Relaxed structures: PbCd3SSe3

In PbCd3SSe3, a fraction x of the Cd atoms was replaced by Zn. Every composition used one cell of 8 atoms with 3 of these sites, and the atoms and the lattice relaxed.

PbCd3SSe3 (Pmm2), relaxed in PBEsol (VASP):
{"group": "Pmm2", "cell": {"a": 4.31, "b": 8.972, "c": 6.126}, "sites": [["Cd", "1c", 0.5, 0, 0.5076], ["Cd", "2g", 0, 0.2247, 0.99], ["Pb", "1d", 0.5, 0.5, 0.4973], ["S", "1a", 0, 0, 0.7345], ["Se", "1b", 0, 0.5, 0.8096], ["Se", "2h", 0.5, 0.226, 0.2355]]}

PbCd3SSe3 (Pmm2), relaxed in SCAN+rVV10 (VASP):
{"group": "Pmm2", "cell": {"a": 4.324, "b": 9.038, "c": 6.093}, "sites": [["Cd", "1c", 0.5, 0, 0.5066], ["Cd", "2g", 0, 0.2238, 0.9902], ["Pb", "1d", 0.5, 0.5, 0.497], ["S", "1a", 0, 0, 0.7337], ["Se", "1b", 0, 0.5, 0.8112], ["Se", "2h", 0.5, 0.2255, 0.2355]]}

PbCd3SSe3 (Pmm2), relaxed in BLYP (SIESTA):
{"group": "Pmm2", "cell": {"a": 4.468, "b": 9.248, "c": 6.312}, "sites": [["Cd", "1c", 0.5, 0, 0.5097], ["Cd", "2g", 0, 0.2251, 0.9917], ["Pb", "1d", 0.5, 0.5, 0.4956], ["S", "1a", 0, 0, 0.736], ["Se", "1b", 0, 0.5, 0.8051], ["Se", "2h", 0.5, 0.2252, 0.2352]]}

PbZnCd2SSe3 (Pm), relaxed in PBEsol (VASP):
{"group": "Pm", "cell": {"a": 6.278, "b": 4.191, "c": 8.295, "beta": 96.87}, "sites": [["Cd", "1a", 0.9805, 0, 0.782], ["Cd", "1b", 0.4948, 0.5, 0.0032], ["Pb", "1b", 0.472, 0.5, 0.4481], ["S", "1a", 0.2641, 0, 0.0288], ["Se", "1a", 0.2, 0, 0.5253], ["Se", "1b", 0.7221, 0.5, 0.7531], ["Se", "1b", 0.8334, 0.5, 0.224], ["Zn", "1a", 0.0331, 0, 0.2354]]}

PbZnCd2SSe3 (Pm), relaxed in r2SCAN (VASP):
{"group": "Pm", "cell": {"a": 6.331, "b": 4.212, "c": 8.398, "beta": 96.58}, "sites": [["Cd", "1a", 0.9832, 0, 0.782], ["Cd", "1b", 0.4953, 0.5, 0.0029], ["Pb", "1b", 0.4742, 0.5, 0.4525], ["S", "1a", 0.2632, 0, 0.0292], ["Se", "1a", 0.198, 0, 0.5232], ["Se", "1b", 0.7234, 0.5, 0.7536], ["Se", "1b", 0.8326, 0.5, 0.221], ["Zn", "1a", 0.03, 0, 0.2355]]}

PbZnCd2SSe3 (Pm), relaxed in SCAN+rVV10 (VASP):
{"group": "Pm", "cell": {"a": 6.325, "b": 4.169, "c": 8.295, "beta": 97.01}, "sites": [["Cd", "1a", 0.9818, 0, 0.7836], ["Cd", "1b", 0.4954, 0.5, 0.0012], ["Pb", "1b", 0.471, 0.5, 0.4476], ["S", "1a", 0.2642, 0, 0.0311], ["Se", "1a", 0.2002, 0, 0.5267], ["Se", "1b", 0.7215, 0.5, 0.7514], ["Se", "1b", 0.8336, 0.5, 0.2219], ["Zn", "1a", 0.0323, 0, 0.2365]]}

PbZnCd2SSe3 (Pm), relaxed in BLYP (SIESTA):
{"group": "Pm", "cell": {"a": 6.285, "b": 4.36, "c": 8.967, "beta": 91.33}, "sites": [["Cd", "1a", 0.0013, 0, 0.7768], ["Cd", "1b", 0.4912, 0.5, 0.0103], ["Pb", "1b", 0.5015, 0.5, 0.4839], ["S", "1a", 0.2536, 0, 0.0168], ["Se", "1a", 0.184, 0, 0.4939], ["Se", "1b", 0.7467, 0.5, 0.7708], ["Se", "1b", 0.8064, 0.5, 0.2214], ["Zn", "1a", 0.0152, 0, 0.2262]]}

PbZn2CdSSe3 (Pmm2), relaxed in PBEsol (VASP):
{"group": "Pmm2", "cell": {"a": 4.119, "b": 8.422, "c": 6.087}, "sites": [["Cd", "1c", 0.5, 0, 0.5089], ["Pb", "1d", 0.5, 0.5, 0.5009], ["S", "1a", 0, 0, 0.7567], ["Se", "1b", 0, 0.5, 0.83], ["Se", "2h", 0.5, 0.2256, 0.2096], ["Zn", "2g", 0, 0.2237, 0.9922]]}

PbZn2CdSSe3 (Pmm2), relaxed in r2SCAN (VASP):
{"group": "Pmm2", "cell": {"a": 4.14, "b": 8.505, "c": 6.124}, "sites": [["Cd", "1c", 0.5, 0, 0.5089], ["Pb", "1d", 0.5, 0.5, 0.5], ["S", "1a", 0, 0, 0.7583], ["Se", "1b", 0, 0.5, 0.8291], ["Se", "2h", 0.5, 0.2248, 0.2094], ["Zn", "2g", 0, 0.2244, 0.9924]]}

PbZn2CdSSe3 (Pmm2), relaxed in SCAN+rVV10 (VASP):
{"group": "Pmm2", "cell": {"a": 4.109, "b": 8.463, "c": 6.08}, "sites": [["Cd", "1c", 0.5, 0, 0.5083], ["Pb", "1d", 0.5, 0.5, 0.5011], ["S", "1a", 0, 0, 0.7578], ["Se", "1b", 0, 0.5, 0.8317], ["Se", "2h", 0.5, 0.2252, 0.2094], ["Zn", "2g", 0, 0.223, 0.9912]]}

PbZn2CdSSe3 (Pmm2), relaxed in BLYP (SIESTA):
{"group": "Pmm2", "cell": {"a": 4.276, "b": 8.721, "c": 6.228}, "sites": [["Cd", "1c", 0.5, 0, 0.5102], ["Pb", "1d", 0.5, 0.5, 0.4994], ["S", "1a", 0, 0, 0.7584], ["Se", "1b", 0, 0.5, 0.8262], ["Se", "2h", 0.5, 0.2249, 0.2097], ["Zn", "2g", 0, 0.2244, 0.9931]]}

PbZn3SSe3 (Pmm2), relaxed in PBEsol (VASP):
{"group": "Pmm2", "cell": {"a": 4.014, "b": 8.764, "c": 5.619}, "sites": [["Pb", "1d", 0.5, 0.5, 0.4939], ["S", "1a", 0, 0, 0.7257], ["Se", "1b", 0, 0.5, 0.8553], ["Se", "2h", 0.5, 0.2121, 0.226], ["Zn", "1c", 0.5, 0, 0.5004], ["Zn", "2g", 0, 0.2125, 0.9863]]}

PbZn3SSe3 (Pmm2), relaxed in r2SCAN (VASP):
{"group": "Pmm2", "cell": {"a": 4.038, "b": 8.871, "c": 5.628}, "sites": [["Pb", "1d", 0.5, 0.5, 0.4896], ["S", "1a", 0, 0, 0.728], ["Se", "1b", 0, 0.5, 0.8511], ["Se", "2h", 0.5, 0.2104, 0.2268], ["Zn", "1c", 0.5, 0, 0.5021], ["Zn", "2g", 0, 0.2135, 0.9878]]}

PbZn3SSe3 (Pmm2), relaxed in BLYP (SIESTA):
{"group": "Pmm2", "cell": {"a": 4.169, "b": 8.922, "c": 5.874}, "sites": [["Pb", "1d", 0.5, 0.5, 0.4946], ["S", "1a", 0, 0, 0.7281], ["Se", "1b", 0, 0.5, 0.845], ["Se", "2h", 0.5, 0.2116, 0.2247], ["Zn", "1c", 0.5, 0, 0.5035], ["Zn", "2g", 0, 0.2137, 0.9898]]}
